Hexagonal NaCuHg from first principles

This crystal was derived from NaAuHg (P-6m2; itself made from NaHg2 by substitution) by replacing Au by Cu.

Structure relaxed by PBE in the program VASP. Relaxed separately: the machine-learned potential SevenNet-0 and r2SCAN (GPAW).

Computing times, on virtual CPUs of a shared server
Method | k-points | One run
PBE (VASP) | 8×8×11 | not given
r2SCAN (GPAW) | 8×8×11 | 1.7 min on 2 CPUs
SevenNet-0 | n/a | under 1 s on 1 CPU
One run is the wall time to compute the 3-atom cell from scratch, at fixed geometry with those k-points, plus any analysis of its bands, orbitals and charges, which differs between methods.

A machine-learned potential finds that this structure, once disturbed, distorts and gains at least 34 meV per atom. The density of states is a broadened average over interpolated bands, and can be 20% or more from the value at the Fermi level itself. The orbitals' densities at the program's own Fermi level add up to more than the PBE density of states. Two such values in three are over 10% too low, and some by half.

{"space_group": "P-6m2 (No. 187)", "abc_angstrom": [4.643, 4.643, 3.466], "angles": [90, 90, 120], "sites": [["Na", "1a", 0, 0, 0], ["Cu", "1d", 0.3333, 0.6667, 0.5], ["Hg", "1f", 0.6667, 0.3333, 0.5]]}

Property | PBE | SevenNet-0 | r2SCAN
Formation energy (eV/atom) | 0.047 | 0.056 | 0.056
Volume per atom (Å³) | 21.57 | 21.36 | 20.64
Bulk modulus (GPa) | 28 | 24 | n/a
Density of states at E_F (states/eV per atom) | 0.29 | n/a | 0.27
Shear modulus (GPa) | 12 | 10 | n/a
Debye temperature from elasticity (K) | 153 | 140 | n/a
Highest phonon at Γ (cm⁻¹) | 150 | 142 | n/a

It has no band gap in PBE. With 11×11×14 k-points in place of 8×8×11, PBE gives a density of states at E_F of 0.32 states/eV per atom. Local-orbital RPBE in the program SIESTA disagrees on the highest TO phonon at Γ, giving 207 cm⁻¹. PBEsol+D3(BJ) in the program Quantum ESPRESSO has no result, as it relaxes the parent to another structure. PBEsol+D3(BJ) in the program GPAW has no result, as it relaxes the parent to another structure.

At 0 K, PBE finds no imaginary vibration at the zone centre, though SevenNet-0 finds it unstable, with imaginary vibration in a supercell of 48 atoms (down to 71i cm⁻¹). In PBE it is unstable against its elements.